Relaxed structures: Nb3Mo5

In Nb3Mo5, one Nb atom in 12 was replaced by Ti, Zr or Sn. All runs used one cell of 32 atoms, in which the atoms and the lattice relaxed.

Nb3Mo5 (Im-3m), relaxed in HSE06:
{"group": "Im-3m", "cell": {"a": 6.37}, "sites": [["Mo", "2a", 0, 0, 0], ["Mo", "8c", 0.25, 0.25, 0.25], ["Nb", "6b", 0, 0, 0.5]]}

Nb3Mo5 (Im-3m), relaxed in HSEsol:
{"group": "Im-3m", "cell": {"a": 6.331}, "sites": [["Mo", "2a", 0, 0, 0], ["Mo", "8c", 0.25, 0.25, 0.25], ["Nb", "6b", 0, 0, 0.5]]}

Ti substituting for Nb in Nb3Mo5 (Im-3m), 1 in 12, relaxed in r2SCAN:
{"group": "I4/mmm", "cell": {"a": 9.041, "c": 12.783}, "sites": [["Mo", "4c", 0, 0.5, 0], ["Mo", "4e", 0, 0, 0.2486], ["Mo", "16n", 0, 0.2497, 0.125], ["Mo", "16n", 0, 0.2499, 0.3751], ["Nb", "2b", 0, 0, 0.5], ["Nb", "4d", 0, 0.5, 0.25], ["Nb", "8f", 0.25, 0.25, 0.25], ["Nb", "8h", 0.2488, 0.2488, 0], ["Ti", "2a", 0, 0, 0]]}

Ti substituting for Nb in Nb3Mo5 (Im-3m), 1 in 12, relaxed in PBEsol:
{"group": "I4/mmm", "cell": {"a": 8.974, "c": 12.688}, "sites": [["Mo", "4c", 0, 0.5, 0], ["Mo", "4e", 0, 0, 0.2487], ["Mo", "16n", 0, 0.2496, 0.1249], ["Mo", "16n", 0, 0.25, 0.3751], ["Nb", "2b", 0, 0, 0.5], ["Nb", "4d", 0, 0.5, 0.25], ["Nb", "8f", 0.25, 0.25, 0.25], ["Nb", "8h", 0.2488, 0.2488, 0], ["Ti", "2a", 0, 0, 0]]}

Ti substituting for Nb in Nb3Mo5 (Im-3m), 1 in 12, relaxed in HSE06:
{"group": "I4/mmm", "cell": {"a": 8.996, "c": 12.721}, "sites": [["Mo", "4c", 0, 0.5, 0], ["Mo", "4e", 0, 0, 0.2486], ["Mo", "16n", 0, 0.2498, 0.1251], ["Mo", "16n", 0, 0.25, 0.3752], ["Nb", "2b", 0, 0, 0.5], ["Nb", "4d", 0, 0.5, 0.25], ["Nb", "8f", 0.25, 0.25, 0.25], ["Nb", "8h", 0.2488, 0.2488, 0], ["Ti", "2a", 0, 0, 0]]}

Ti substituting for Nb in Nb3Mo5 (Im-3m), 1 in 12, relaxed in HSEsol:
{"group": "I4/mmm", "cell": {"a": 8.941, "c": 12.641}, "sites": [["Mo", "4c", 0, 0.5, 0], ["Mo", "4e", 0, 0, 0.2486], ["Mo", "16n", 0, 0.2497, 0.125], ["Mo", "16n", 0, 0.25, 0.3751], ["Nb", "2b", 0, 0, 0.5], ["Nb", "4d", 0, 0.5, 0.25], ["Nb", "8f", 0.25, 0.25, 0.25], ["Nb", "8h", 0.2488, 0.2488, 0], ["Ti", "2a", 0, 0, 0]]}

Zr substituting for Nb in Nb3Mo5 (Im-3m), 1 in 12, relaxed in r2SCAN:
{"group": "I4/mmm", "cell": {"a": 9.07, "c": 12.824}, "sites": [["Mo", "4c", 0, 0.5, 0], ["Mo", "4e", 0, 0, 0.2508], ["Mo", "16n", 0, 0.2494, 0.3753], ["Mo", "16n", 0, 0.2528, 0.1264], ["Nb", "2b", 0, 0, 0.5], ["Nb", "4d", 0, 0.5, 0.25], ["Nb", "8f", 0.25, 0.25, 0.25], ["Nb", "8h", 0.2495, 0.2495, 0.5], ["Zr", "2a", 0, 0, 0]]}

Zr substituting for Nb in Nb3Mo5 (Im-3m), 1 in 12, relaxed in PBEsol:
{"group": "I4/mmm", "cell": {"a": 9.003, "c": 12.726}, "sites": [["Mo", "4c", 0, 0.5, 0], ["Mo", "4e", 0, 0, 0.2508], ["Mo", "16n", 0, 0.2495, 0.3753], ["Mo", "16n", 0, 0.2526, 0.1263], ["Nb", "2b", 0, 0, 0.5], ["Nb", "4d", 0, 0.5, 0.25], ["Nb", "8f", 0.25, 0.25, 0.25], ["Nb", "8h", 0.2495, 0.2495, 0.5], ["Zr", "2a", 0, 0, 0]]}

Zr substituting for Nb in Nb3Mo5 (Im-3m), 1 in 12, relaxed in HSE06:
{"group": "I4/mmm", "cell": {"a": 9.026, "c": 12.763}, "sites": [["Mo", "4c", 0, 0.5, 0], ["Mo", "4e", 0, 0, 0.2508], ["Mo", "16n", 0, 0.2493, 0.3754], ["Mo", "16n", 0, 0.2529, 0.1265], ["Nb", "2b", 0, 0, 0.5], ["Nb", "4d", 0, 0.5, 0.25], ["Nb", "8f", 0.25, 0.25, 0.25], ["Nb", "8h", 0.2495, 0.2495, 0.5], ["Zr", "2a", 0, 0, 0]]}

Zr substituting for Nb in Nb3Mo5 (Im-3m), 1 in 12, relaxed in HSEsol:
{"group": "I4/mmm", "cell": {"a": 8.969, "c": 12.683}, "sites": [["Mo", "4c", 0, 0.5, 0], ["Mo", "4e", 0, 0, 0.2508], ["Mo", "16n", 0, 0.2494, 0.3754], ["Mo", "16n", 0, 0.2528, 0.1264], ["Nb", "2b", 0, 0, 0.5], ["Nb", "4d", 0, 0.5, 0.25], ["Nb", "8f", 0.25, 0.25, 0.25], ["Nb", "8h", 0.2495, 0.2495, 0.5], ["Zr", "2a", 0, 0, 0]]}

Sn substituting for Nb in Nb3Mo5 (Im-3m), 1 in 12, relaxed in r2SCAN:
{"group": "I4/mmm", "cell": {"a": 9.067, "c": 12.828}, "sites": [["Mo", "4c", 0, 0.5, 0], ["Mo", "4e", 0, 0, 0.2512], ["Mo", "16n", 0, 0.2499, 0.1244], ["Mo", "16n", 0, 0.2542, 0.3724], ["Nb", "2a", 0, 0, 0], ["Nb", "4d", 0, 0.5, 0.25], ["Nb", "8f", 0.25, 0.25, 0.25], ["Nb", "8h", 0.2484, 0.2484, 0.5], ["Sn", "2b", 0, 0, 0.5]]}

Sn substituting for Nb in Nb3Mo5 (Im-3m), 1 in 12, relaxed in PBEsol:
{"group": "I4/mmm", "cell": {"a": 9.0, "c": 12.734}, "sites": [["Mo", "4c", 0, 0.5, 0], ["Mo", "4e", 0, 0, 0.2508], ["Mo", "16n", 0, 0.2499, 0.1244], ["Mo", "16n", 0, 0.2544, 0.3723], ["Nb", "2a", 0, 0, 0], ["Nb", "4d", 0, 0.5, 0.25], ["Nb", "8f", 0.25, 0.25, 0.25], ["Nb", "8h", 0.2485, 0.2485, 0.5], ["Sn", "2b", 0, 0, 0.5]]}

Sn substituting for Nb in Nb3Mo5 (Im-3m), 1 in 12, relaxed in HSE06:
{"group": "I4/mmm", "cell": {"a": 9.026, "c": 12.762}, "sites": [["Mo", "4c", 0, 0.5, 0], ["Mo", "4e", 0, 0, 0.2485], ["Mo", "16n", 0, 0.2499, 0.3757], ["Mo", "16n", 0, 0.2541, 0.1275], ["Nb", "2b", 0, 0, 0.5], ["Nb", "4d", 0, 0.5, 0.25], ["Nb", "8f", 0.25, 0.25, 0.25], ["Nb", "8h", 0.2485, 0.2485, 0], ["Sn", "2a", 0, 0, 0]]}

Sn substituting for Nb in Nb3Mo5 (Im-3m), 1 in 12, relaxed in HSEsol:
{"group": "I4/mmm", "cell": {"a": 8.968, "c": 12.684}, "sites": [["Mo", "4c", 0, 0.5, 0], ["Mo", "4e", 0, 0, 0.2515], ["Mo", "16n", 0, 0.25, 0.1243], ["Mo", "16n", 0, 0.2541, 0.3725], ["Nb", "2a", 0, 0, 0], ["Nb", "4d", 0, 0.5, 0.25], ["Nb", "8f", 0.25, 0.25, 0.25], ["Nb", "8h", 0.2484, 0.2484, 0.5], ["Sn", "2b", 0, 0, 0.5]]}
